Relaxed structures: ScGaAlN3

One point defect at a time was put into ScGaAlN3: Al vacancy; Sc-on-Ga antisite. The perfect cell has 36 atoms. Its lattice was held, and the atoms relaxed.

ScGaAlN3 (P63mc), relaxed in r2SCAN+D3(BJ):
{"group": "P6_3mc", "cell": {"a": 3.246, "c": 15.684}, "sites": [["Al", "2b", "1/3", "2/3", 0.8374], ["Ga", "2b", "1/3", "2/3", 0.4959], ["N", "2b", "1/3", "2/3", 0.3027], ["N", "2b", "1/3", "2/3", 0.6196], ["N", "2b", "1/3", "2/3", 0.9582], ["Sc", "2b", "1/3", "2/3", 0.1661]]}

A neutral Al vacancy in ScGaAlN3 (P63mc), 36-atom cell, spin-polarized, relaxed in r2SCAN:
{"group": "P31m", "cell": {"a": 5.641, "c": 15.738}, "sites": [["Al", "2b", "1/3", "2/3", 0.3308], ["Al", "3c", 0, 0.3335, 0.8397], ["Ga", "1a", 0, 0, 0.9993], ["Ga", "2b", "1/3", "2/3", 0.0022], ["Ga", "3c", 0, 0.3421, 0.4936], ["N", "1a", 0, 0, 0.1218], ["N", "1a", 0, 0, 0.4721], ["N", "1a", 0, 0, 0.8008], ["N", "2b", "1/3", "2/3", 0.1236], ["N", "2b", "1/3", "2/3", 0.4518], ["N", "2b", "1/3", "2/3", 0.8019], ["N", "3c", 0, 0.3333, 0.9594], ["N", "3c", 0, 0.3361, 0.6171], ["N", "3c", 0, 0.6119, 0.2816], ["Sc", "1a", 0, 0, 0.6647], ["Sc", "2b", "1/3", "2/3", 0.6672], ["Sc", "3c", 0, 0.3336, 0.185]]}

A neutral Al vacancy in ScGaAlN3 (P63mc), 36-atom cell, spin-polarized, relaxed in PBEsol:
{"group": "P31m", "cell": {"a": 5.637, "c": 15.685}, "sites": [["Al", "2b", "1/3", "2/3", 0.3304], ["Al", "3c", 0, 0.3329, 0.8389], ["Ga", "1a", 0, 0, 0.0007], ["Ga", "2b", "1/3", "2/3", 0.0023], ["Ga", "3c", 0, 0.3381, 0.493], ["N", "1a", 0, 0, 0.1234], ["N", "1a", 0, 0, 0.472], ["N", "1a", 0, 0, 0.7997], ["N", "2b", "1/3", "2/3", 0.1246], ["N", "2b", "1/3", "2/3", 0.4514], ["N", "2b", "1/3", "2/3", 0.8021], ["N", "3c", 0, 0.3329, 0.96], ["N", "3c", 0, 0.3382, 0.6177], ["N", "3c", 0, 0.6159, 0.2799], ["Sc", "1a", 0, 0, 0.6624], ["Sc", "2b", "1/3", "2/3", 0.6672], ["Sc", "3c", 0, 0.3304, 0.1867]]}

A neutral Al vacancy in ScGaAlN3 (P63mc), 36-atom cell, spin-polarized, relaxed in r2SCAN+D3(BJ):
{"group": "P31m", "cell": {"a": 5.623, "c": 15.684}, "sites": [["Al", "2b", "1/3", "2/3", 0.3308], ["Al", "3c", 0, 0.3335, 0.8396], ["Ga", "1a", 0, 0, 0.9995], ["Ga", "2b", "1/3", "2/3", 0.0023], ["Ga", "3c", 0, 0.3417, 0.4931], ["N", "1a", 0, 0, 0.122], ["N", "1a", 0, 0, 0.471], ["N", "1a", 0, 0, 0.8009], ["N", "2b", "1/3", "2/3", 0.1239], ["N", "2b", "1/3", "2/3", 0.4517], ["N", "2b", "1/3", "2/3", 0.8019], ["N", "3c", 0, 0.3333, 0.9595], ["N", "3c", 0, 0.3359, 0.6168], ["N", "3c", 0, 0.6138, 0.2817], ["Sc", "1a", 0, 0, 0.6647], ["Sc", "2b", "1/3", "2/3", 0.6671], ["Sc", "3c", 0, 0.3325, 0.1858]]}

A neutral Sc-on-Ga antisite in ScGaAlN3 (P63mc), 36-atom cell, relaxed in r2SCAN:
{"group": "P31m", "cell": {"a": 5.641, "c": 15.738}, "sites": [["Al", "1a", 0, 0, 0.8375], ["Al", "2b", "1/3", "2/3", 0.8386], ["Al", "3c", 0, 0.657, 0.3365], ["Ga", "2b", "1/3", "2/3", 0.4971], ["Ga", "3c", 0, 0.6689, 0.9963], ["N", "1a", 0, 0, 0.3098], ["N", "1a", 0, 0, 0.6212], ["N", "1a", 0, 0, 0.9578], ["N", "2b", "1/3", "2/3", 0.2986], ["N", "2b", "1/3", "2/3", 0.6209], ["N", "2b", "1/3", "2/3", 0.9595], ["N", "3c", 0, 0.6423, 0.4558], ["N", "3c", 0, 0.6659, 0.8038], ["N", "3c", 0, 0.6725, 0.1199], ["Sc", "1a", 0, 0, 0.1707], ["Sc", "1a", 0, 0, 0.4882], ["Sc", "2b", "1/3", "2/3", 0.1633], ["Sc", "3c", 0, 0.6669, 0.6674]]}

A neutral Sc-on-Ga antisite in ScGaAlN3 (P63mc), 36-atom cell, relaxed in PBEsol:
{"group": "P31m", "cell": {"a": 5.637, "c": 15.685}, "sites": [["Al", "1a", 0, 0, 0.8368], ["Al", "2b", "1/3", "2/3", 0.8379], ["Al", "3c", 0, 0.6573, 0.3361], ["Ga", "2b", "1/3", "2/3", 0.4974], ["Ga", "3c", 0, 0.6689, 0.9964], ["N", "1a", 0, 0, 0.3095], ["N", "1a", 0, 0, 0.6211], ["N", "1a", 0, 0, 0.9579], ["N", "2b", "1/3", "2/3", 0.2983], ["N", "2b", "1/3", "2/3", 0.6217], ["N", "2b", "1/3", "2/3", 0.9596], ["N", "3c", 0, 0.6433, 0.4563], ["N", "3c", 0, 0.666, 0.8031], ["N", "3c", 0, 0.6725, 0.1206], ["Sc", "1a", 0, 0, 0.1709], ["Sc", "1a", 0, 0, 0.4883], ["Sc", "2b", "1/3", "2/3", 0.1634], ["Sc", "3c", 0, 0.6673, 0.6671]]}

A neutral Sc-on-Ga antisite in ScGaAlN3 (P63mc), 36-atom cell, relaxed in r2SCAN+D3(BJ):
{"group": "P31m", "cell": {"a": 5.623, "c": 15.684}, "sites": [["Al", "1a", 0, 0, 0.8374], ["Al", "2b", "1/3", "2/3", 0.8386], ["Al", "3c", 0, 0.6569, 0.3364], ["Ga", "2b", "1/3", "2/3", 0.4971], ["Ga", "3c", 0, 0.669, 0.9962], ["N", "1a", 0, 0, 0.3101], ["N", "1a", 0, 0, 0.621], ["N", "1a", 0, 0, 0.9577], ["N", "2b", "1/3", "2/3", 0.2985], ["N", "2b", "1/3", "2/3", 0.621], ["N", "2b", "1/3", "2/3", 0.9596], ["N", "3c", 0, 0.642, 0.4558], ["N", "3c", 0, 0.6659, 0.8039], ["N", "3c", 0, 0.6728, 0.1199], ["Sc", "1a", 0, 0, 0.171], ["Sc", "1a", 0, 0, 0.4879], ["Sc", "2b", "1/3", "2/3", 0.1632], ["Sc", "3c", 0, 0.6671, 0.6674]]}
